Monoclinic YScInN3 from first principles

This crystal was modelled from YScAlN3 (Pm; itself made from ScN by substitution) by replacing Al by In.

Method
We optimised the atoms and lattice with plane-wave r2SCAN in VASP, keeping the symmetry. We then ran the hybrid HSEsol (VASP) on the result. For comparison we relaxed it with PBE (VASP).

Computing times, on virtual CPUs of a shared server
Method | k-points | One run
r2SCAN (VASP) | 5×9×4 | not given
r2SCAN (GPAW) | 5×9×4 | 15 min on 8 CPUs
PBE (VASP) | 5×9×4 | not given
HSEsol (VASP) | 3×5×2 | not given
One run is the wall time to compute the 12-atom cell from scratch, at fixed geometry with those k-points, plus any analysis of its bands, orbitals and charges, which differs between methods.

Structure
The crystal is monoclinic, Pm (No. 6), with a = 5.728 Å, b = 3.340 Å, c = 8.137 Å, β = 90.7°. Its sites are N 1a (0.338, 0, 0.835), 1a (0.008, 0, 0.510), 1a (0.664, 0, 0.161), 1b (0.834, 1/2, 0.836), 1b (0.484, 1/2, 0.506), 1b (0.168, 1/2, 0.159); In 1a (0.003, 0, 0.996), 1b (0.830, 1/2, 0.332); Sc 1b (0.504, 1/2, 0.998), 1b (0.171, 1/2, 0.670); Y 1a (0.670, 0, 0.669), 1a (0.326, 0, 0.330). Y has 6 N at 2.34 to 2.39 Å; Sc has 6 N at 2.25 to 2.37 Å; In has 6 N at 2.32 to 2.45 Å.

Properties
Method | Band gap (eV) | Formation energy (eV/atom) | Volume per atom (Å³) | Harmonic-mean electron mass (m_e)
r2SCAN | 1.59 | −1.346 | 12.97 | 0.485
HSEsol | 2.19 | n/a | n/a | n/a
PBE | 1.22 | −1.063 | 13.15 | 0.468

In r2SCAN the gap is indirect; the valence edge is mainly N p; the conduction edge is mainly Sc d and Y d.

Stability
At 0 K, the machine-learned potential MACE-MPA-0 finds no imaginary vibration in a supercell of 24 atoms.